Relaxed structures: GeSi5N8

Biaxial strain was applied to GeSi5N8 in the (001) plane. Positive strain is tensile. The atoms and the rest of the lattice relaxed, so that the only stress is the imposed one.

GeSi5N8 (I-4), -3% biaxial strain in the (001) plane, relaxed in PBE (VASP):
{"group": "I-4", "cell": {"a": 6.34, "c": 6.8}, "sites": [["Ge", "2a", 0, 0, 0], ["N", "8g", 0.0296, 0.7206, 0.5948], ["N", "8g", 0.0304, 0.7712, 0.1627], ["Si", "2d", 0, 0.5, 0.75], ["Si", "8g", 0.1165, 0.2503, 0.3767]]}

GeSi5N8 (I-4), -1.5% biaxial strain in the (001) plane, relaxed in PBE (VASP):
{"group": "I-4", "cell": {"a": 6.438, "c": 6.691}, "sites": [["Ge", "2a", 0, 0, 0], ["N", "8g", 0.0316, 0.7199, 0.595], ["N", "8g", 0.0327, 0.772, 0.1629], ["Si", "2d", 0, 0.5, 0.75], ["Si", "8g", 0.119, 0.2503, 0.3768]]}

GeSi5N8 (I-4), +1.5% biaxial strain in the (001) plane, relaxed in PBE (VASP):
{"group": "I-4", "cell": {"a": 6.634, "c": 6.482}, "sites": [["Ge", "2a", 0, 0, 0], ["N", "8g", 0.0347, 0.7196, 0.5965], ["N", "8g", 0.036, 0.7724, 0.1621], ["Si", "2d", 0, 0.5, 0.75], ["Si", "8g", 0.1223, 0.2503, 0.3769]]}

GeSi5N8 (I-4), +3% biaxial strain in the (001) plane, relaxed in PBE (VASP):
{"group": "I-4", "cell": {"a": 6.732, "c": 6.384}, "sites": [["Ge", "2a", 0, 0, 0], ["N", "8g", 0.036, 0.7198, 0.5976], ["N", "8g", 0.0373, 0.7723, 0.1613], ["Si", "2d", 0, 0.5, 0.75], ["Si", "8g", 0.1235, 0.2504, 0.3769]]}

GeSi5N8 (I-4), +3% biaxial strain in the (001) plane, other dimensions held, relaxed in PBE (VASP):
{"group": "I-4", "cell": {"a": 6.732, "c": 6.585}, "sites": [["Ge", "2a", 0, 0, 0], ["N", "8g", 0.036, 0.718, 0.5948], ["N", "8g", 0.0374, 0.7738, 0.1639], ["Si", "2d", 0, 0.5, 0.75], ["Si", "8g", 0.1223, 0.2505, 0.3767]]}
